Crystal record: Pb2HgSSe2 (P3m1)

Pb2HgSSe2 was modelled from Cd2HgSSe2 (P3m1; itself made from CdSe by substitution) by replacing Cd by Pb.

Method
The geometry is from r2SCAN (500 eV cutoff) under symmetry constraints. Values from the hybrid HSE06, PBEsol and r2SCAN+SOC follow a separate relaxation.

Computing times, on virtual CPUs of a shared AMD EPYC server
Method | k-points | One run
r2SCAN | 11×11×4 | 2 min on 1 CPU
PBEsol | 11×11×4 | 72 s on 1 CPU
r2SCAN+SOC | 11×11×4 | 1.8 min on 2 CPUs
HSE06 | 4×4×2 | 86 s on 1 CPU
HISS+SOC | 4×4×2 | 2.3 min on 4 CPUs
One run is the wall time to compute the 6-atom cell from scratch, at fixed geometry with those k-points, plus any analysis of its bands, orbitals and charges, which differs between methods. Semilocal runs correct the energies, forces and stresses of HSE06 and HISS+SOC for a coarse k-mesh, and a single run's time leaves them out.

A machine-learned potential finds that this structure, once disturbed, distorts and gains at least 91 meV per atom. The formation energy's elemental references include the S8 molecule. The HSE06 k-mesh is coarse, which can put its gap about 0.05 eV off.

Structure
The crystal is trigonal, P3m1 (No. 156), with a = 4.329 Å, c = 12.745 Å. Its sites are S 1a (0, 0, 0.2216); Se 1c (2/3, 1/3, 0.9442), 1b (1/3, 2/3, 0.5716); Pb 1c (2/3, 1/3, 0.6853), 1b (1/3, 2/3, 0.3175); Hg 1a (0, 0, 0.0097). Hg has 1 S at 2.70 and 3 Se at 2.64 Å.

Properties
Property | r2SCAN | HSE06 | PBEsol | r2SCAN+SOC
Band gap (eV) | 0.83 | 1.20 | 0.49 | 0.68
Formation energy (eV/atom) | −0.383 | −0.357 | −0.260 | −0.329
Volume per atom (Å³) | 34.47 | 34.69 | 33.42 | 34.33
Harmonic-mean electron mass (m_e) | 0.141 | 0.164 | 0.113 | 0.146
Harmonic-mean hole mass (m_e) | n/a | n/a | 0.58 | 0.23
Highest TO phonon at Γ (cm⁻¹) | 245 | n/a | 247 | n/a

Stability
At 0 K, r2SCAN finds a vibration that is very soft or unstable.